Relaxed structures: Bi2Si3O9

In Bi2Si3O9, one Bi atom in 4 was replaced by Hf or Pb. All runs used one cell of 28 atoms, in which the atoms and the lattice relaxed.

Hf substituting for Bi in Bi2Si3O9 (P63/m), 1 in 4, spin-polarized, relaxed in PBEsol (VASP):
{"group": "P3", "cell": {"a": 6.711, "c": 9.855}, "sites": [["Bi", "1b", "1/3", "2/3", 0.4874], ["Bi", "1c", "2/3", "1/3", 0.5081], ["Bi", "1c", "2/3", "1/3", 0.9922], ["Hf", "1b", "1/3", "2/3", 0.0075], ["O", "3d", 0.0054, 0.7762, 0.2442], ["O", "3d", 0.0331, 0.41, 0.1083], ["O", "3d", 0.0496, 0.6387, 0.6165], ["O", "3d", 0.0702, 0.6476, 0.8926], ["O", "3d", 0.2456, 0.0403, 0.7573], ["O", "3d", 0.4066, 0.0338, 0.3829], ["Si", "3d", 0.0454, 0.768, 0.7549], ["Si", "3d", 0.2616, 0.0072, 0.2449]]}

Pb substituting for Bi in Bi2Si3O9 (P63/m), 1 in 4, spin-polarized, relaxed in PBEsol (VASP):
{"group": "P3", "cell": {"a": 6.776, "c": 9.692}, "sites": [["Bi", "1b", "1/3", "2/3", 0.4755], ["Bi", "1c", "2/3", "1/3", 0.5256], ["Bi", "1c", "2/3", "1/3", 0.9735], ["O", "3d", 0.0507, 0.8025, 0.2518], ["O", "3d", 0.0531, 0.643, 0.8895], ["O", "3d", 0.0665, 0.65, 0.6089], ["O", "3d", 0.247, 0.0466, 0.747], ["O", "3d", 0.4166, 0.0677, 0.1107], ["O", "3d", 0.4168, 0.0683, 0.3911], ["Pb", "1b", "1/3", "2/3", 0.0272], ["Si", "3d", 0.054, 0.7752, 0.7492], ["Si", "3d", 0.2801, 0.0584, 0.2512]]}
